Relaxed structures: Hf3ZrN4

In Hf3ZrN4, every Hf atom was replaced by Ti, Nb or Mo. Each began in the structure of Hf3ZrN4, and the atoms and the lattice relaxed within its symmetry.

Hf3ZrN4 (P-6m2), relaxed in optB88-vdW (VASP):
{"group": "P-6m2", "cell": {"a": 3.157, "c": 10.924}, "sites": [["Hf", "1a", 0, 0, 0], ["Hf", "2h", "1/3", "2/3", 0.2492], ["N", "2i", "2/3", "1/3", 0.1243], ["N", "2i", "2/3", "1/3", 0.3721], ["Zr", "1b", 0, 0, 0.5]]}

Ti3ZrN4 (P-6m2), relaxed in PBEsol (our DFT code):
{"group": "P-6m2", "cell": {"a": 2.978, "c": 10.334}, "sites": [["N", "2i", "2/3", "1/3", 0.1214], ["N", "2i", "2/3", "1/3", 0.364], ["Ti", "1a", 0, 0, 0], ["Ti", "2h", "1/3", "2/3", 0.2428], ["Zr", "1b", 0, 0, 0.5]]}

Ti3ZrN4 (P-6m2), relaxed in optB88-vdW (VASP):
{"group": "P-6m2", "cell": {"a": 3.006, "c": 10.465}, "sites": [["N", "2i", "2/3", "1/3", 0.1215], ["N", "2i", "2/3", "1/3", 0.3642], ["Ti", "1a", 0, 0, 0], ["Ti", "2h", "1/3", "2/3", 0.2428], ["Zr", "1b", 0, 0, 0.5]]}

Ti3ZrN4 (P-6m2), relaxed in r2SCAN (our DFT code):
{"group": "P-6m2", "cell": {"a": 2.997, "c": 10.423}, "sites": [["N", "2i", "2/3", "1/3", 0.1215], ["N", "2i", "2/3", "1/3", 0.3642], ["Ti", "1a", 0, 0, 0], ["Ti", "2h", "1/3", "2/3", 0.2429], ["Zr", "1b", 0, 0, 0.5]]}

Nb3ZrN4 (P-6m2), relaxed in optB88-vdW (VASP):
{"group": "P-6m2", "cell": {"a": 3.024, "c": 11.173}, "sites": [["N", "2i", "2/3", "1/3", 0.1241], ["N", "2i", "2/3", "1/3", 0.3688], ["Nb", "1a", 0, 0, 0], ["Nb", "2h", "1/3", "2/3", 0.2494], ["Zr", "1b", 0, 0, 0.5]]}

Mo3ZrN4 (P-6m2), relaxed in optB88-vdW (VASP):
{"group": "P-6m2", "cell": {"a": 2.963, "c": 11.201}, "sites": [["Mo", "1a", 0, 0, 0], ["Mo", "2h", "1/3", "2/3", 0.2474], ["N", "2i", "2/3", "1/3", 0.1209], ["N", "2i", "2/3", "1/3", 0.3586], ["Zr", "1b", 0, 0, 0.5]]}

Mo3ZrN4 (P-6m2), relaxed in r2SCAN (our DFT code):
{"group": "P-6m2", "cell": {"a": 2.945, "c": 11.177}, "sites": [["Mo", "1a", 0, 0, 0], ["Mo", "2h", "1/3", "2/3", 0.2468], ["N", "2i", "2/3", "1/3", 0.1206], ["N", "2i", "2/3", "1/3", 0.3576], ["Zr", "1b", 0, 0, 0.5]]}

Nb3ZrN4 (P-6m2), held on the lattice of Hf3ZrN4, relaxed in PBEsol (our DFT code):
{"group": "P-6m2", "cell": {"a": 3.137, "c": 10.804}, "sites": [["N", "2i", "2/3", "1/3", 0.1239], ["N", "2i", "2/3", "1/3", 0.3693], ["Nb", "1a", 0, 0, 0], ["Nb", "2h", "1/3", "2/3", 0.2499], ["Zr", "1b", 0, 0, 0.5]]}

Nb3ZrN4 (P-6m2), held on the lattice of Hf3ZrN4, relaxed in optB88-vdW (VASP):
{"group": "P-6m2", "cell": {"a": 3.157, "c": 10.924}, "sites": [["N", "2i", "2/3", "1/3", 0.124], ["N", "2i", "2/3", "1/3", 0.3695], ["Nb", "1a", 0, 0, 0], ["Nb", "2h", "1/3", "2/3", 0.25], ["Zr", "1b", 0, 0, 0.5]]}

Nb3ZrN4 (P-6m2), held on the lattice of Hf3ZrN4, relaxed in r2SCAN (our DFT code):
{"group": "P-6m2", "cell": {"a": 3.154, "c": 10.882}, "sites": [["N", "2i", "2/3", "1/3", 0.1242], ["N", "2i", "2/3", "1/3", 0.3697], ["Nb", "1a", 0, 0, 0], ["Nb", "2h", "1/3", "2/3", 0.2503], ["Zr", "1b", 0, 0, 0.5]]}
